Relaxed structures: TiAl3

In TiAl3, one Ti atom in 9 was replaced by Mo or W. All runs used one cell of 36 atoms, in which the atoms and the lattice relaxed.

TiAl3 (I4/mmm), relaxed in SOGGA (VASP):
{"group": "I4/mmm", "cell": {"a": 3.812, "c": 8.532}, "sites": [["Al", "2b", 0, 0, 0.5], ["Al", "4d", 0, 0.5, 0.25], ["Ti", "2a", 0, 0, 0]]}

TiAl3 (I4/mmm), relaxed in r2SCAN+SOC (our DFT code):
{"group": "I4/mmm", "cell": {"a": 3.825, "c": 8.557}, "sites": [["Al", "2b", 0, 0, 0.5], ["Al", "4d", 0, 0.5, 0.25], ["Ti", "2a", 0, 0, 0]]}

Mo substituting for Ti in TiAl3 (I4/mmm), 1 in 9, relaxed in r2SCAN (our DFT code):
{"group": "I4/mmm", "cell": {"a": 11.446, "c": 8.534}, "sites": [["Al", "2b", 0, 0, 0.5], ["Al", "4d", 0, 0.5, 0.25], ["Al", "8h", 0.1659, 0.1659, 0], ["Al", "8j", 0, 0.3336, 0.5], ["Al", "16k", 0.1667, 0.3333, 0.25], ["Al", "16n", 0, 0.1662, 0.251], ["Mo", "2a", 0, 0, 0], ["Ti", "8h", 0.167, 0.167, 0.5], ["Ti", "8i", 0, 0.3335, 0]]}

Mo substituting for Ti in TiAl3 (I4/mmm), 1 in 9, relaxed in PBEsol (our DFT code):
{"group": "I4/mmm", "cell": {"a": 11.421, "c": 8.526}, "sites": [["Al", "2b", 0, 0, 0.5], ["Al", "4d", 0, 0.5, 0.25], ["Al", "8h", 0.166, 0.166, 0], ["Al", "8j", 0, 0.3336, 0.5], ["Al", "16k", "1/6", "1/3", 0.25], ["Al", "16n", 0, 0.1662, 0.251], ["Mo", "2a", 0, 0, 0], ["Ti", "8h", 0.167, 0.167, 0.5], ["Ti", "8i", 0, 0.3334, 0]]}

Mo substituting for Ti in TiAl3 (I4/mmm), 1 in 9, relaxed in SOGGA (VASP):
{"group": "I4/mmm", "cell": {"a": 11.409, "c": 8.509}, "sites": [["Al", "2b", 0, 0, 0.5], ["Al", "4d", 0, 0.5, 0.25], ["Al", "8h", 0.166, 0.166, 0], ["Al", "8j", 0, 0.3336, 0.5], ["Al", "16k", 0.1667, 0.3333, 0.25], ["Al", "16n", 0, 0.1662, 0.2509], ["Mo", "2a", 0, 0, 0], ["Ti", "8h", 0.167, 0.167, 0.5], ["Ti", "8i", 0, 0.3334, 0]]}

Mo substituting for Ti in TiAl3 (I4/mmm), 1 in 9, relaxed in r2SCAN+SOC (our DFT code):
{"group": "I4/mmm", "cell": {"a": 11.446, "c": 8.534}, "sites": [["Al", "2b", 0, 0, 0.5], ["Al", "4d", 0, 0.5, 0.25], ["Al", "8h", 0.1659, 0.1659, 0], ["Al", "8j", 0, 0.3336, 0.5], ["Al", "16k", 0.1667, 0.3333, 0.25], ["Al", "16n", 0, 0.1662, 0.251], ["Mo", "2a", 0, 0, 0], ["Ti", "8h", 0.167, 0.167, 0.5], ["Ti", "8i", 0, 0.3335, 0]]}

Mo substituting for Ti in TiAl3 (I4/mmm), 1 in 9, relaxed in HSE06 (our DFT code):
{"group": "I4/mmm", "cell": {"a": 11.428, "c": 8.562}, "sites": [["Al", "2b", 0, 0, 0.5], ["Al", "4d", 0, 0.5, 0.25], ["Al", "8h", 0.1658, 0.1658, 0], ["Al", "8j", 0, 0.3336, 0.5], ["Al", "16k", 0.1667, 0.3333, 0.25], ["Al", "16n", 0, 0.1663, 0.2511], ["Mo", "2a", 0, 0, 0], ["Ti", "8h", 0.1671, 0.1671, 0.5], ["Ti", "8i", 0, 0.3335, 0]]}

W substituting for Ti in TiAl3 (I4/mmm), 1 in 9, relaxed in r2SCAN (our DFT code):
{"group": "I4/mmm", "cell": {"a": 11.444, "c": 8.531}, "sites": [["Al", "2b", 0, 0, 0.5], ["Al", "4d", 0, 0.5, 0.25], ["Al", "8h", 0.1663, 0.1663, 0], ["Al", "8j", 0, 0.3336, 0.5], ["Al", "16k", 0.1666, 0.3334, 0.25], ["Al", "16n", 0, 0.166, 0.2507], ["Ti", "8h", 0.1668, 0.1668, 0.5], ["Ti", "8i", 0, 0.3335, 0], ["W", "2a", 0, 0, 0]]}

W substituting for Ti in TiAl3 (I4/mmm), 1 in 9, relaxed in PBEsol (our DFT code):
{"group": "I4/mmm", "cell": {"a": 11.42, "c": 8.524}, "sites": [["Al", "2b", 0, 0, 0.5], ["Al", "4d", 0, 0.5, 0.25], ["Al", "8h", 0.1665, 0.1665, 0], ["Al", "8j", 0, 0.3336, 0.5], ["Al", "16k", 0.1666, 0.3334, 0.25], ["Al", "16n", 0, 0.1661, 0.2508], ["Ti", "8h", 0.1668, 0.1668, 0.5], ["Ti", "8i", 0, 0.3335, 0], ["W", "2a", 0, 0, 0]]}

W substituting for Ti in TiAl3 (I4/mmm), 1 in 9, relaxed in SOGGA (VASP):
{"group": "I4/mmm", "cell": {"a": 11.408, "c": 8.506}, "sites": [["Al", "2b", 0, 0, 0.5], ["Al", "4d", 0, 0.5, 0.25], ["Al", "8h", 0.1665, 0.1665, 0], ["Al", "8j", 0, 0.3336, 0.5], ["Al", "16k", 0.1666, 0.3334, 0.25], ["Al", "16n", 0, 0.1661, 0.2507], ["Ti", "8h", 0.1668, 0.1668, 0.5], ["Ti", "8i", 0, 0.3335, 0], ["W", "2a", 0, 0, 0]]}

W substituting for Ti in TiAl3 (I4/mmm), 1 in 9, relaxed in r2SCAN+SOC (our DFT code):
{"group": "I4/mmm", "cell": {"a": 11.444, "c": 8.531}, "sites": [["Al", "2b", 0, 0, 0.5], ["Al", "4d", 0, 0.5, 0.25], ["Al", "8h", 0.1664, 0.1664, 0], ["Al", "8j", 0, 0.3336, 0.5], ["Al", "16k", 0.1666, 0.3334, 0.25], ["Al", "16n", 0, 0.166, 0.2507], ["Ti", "8h", 0.1668, 0.1668, 0.5], ["Ti", "8i", 0, 0.3335, 0], ["W", "2a", 0, 0, 0]]}

W substituting for Ti in TiAl3 (I4/mmm), 1 in 9, relaxed in HSE06 (our DFT code):
{"group": "I4/mmm", "cell": {"a": 11.427, "c": 8.561}, "sites": [["Al", "2b", 0, 0, 0.5], ["Al", "4d", 0, 0.5, 0.25], ["Al", "8h", 0.1664, 0.1664, 0], ["Al", "8j", 0, 0.3337, 0.5], ["Al", "16k", 0.1666, 0.3334, 0.25], ["Al", "16n", 0, 0.1661, 0.2509], ["Ti", "8h", 0.1669, 0.1669, 0.5], ["Ti", "8i", 0, 0.3335, 0], ["W", "2a", 0, 0, 0]]}
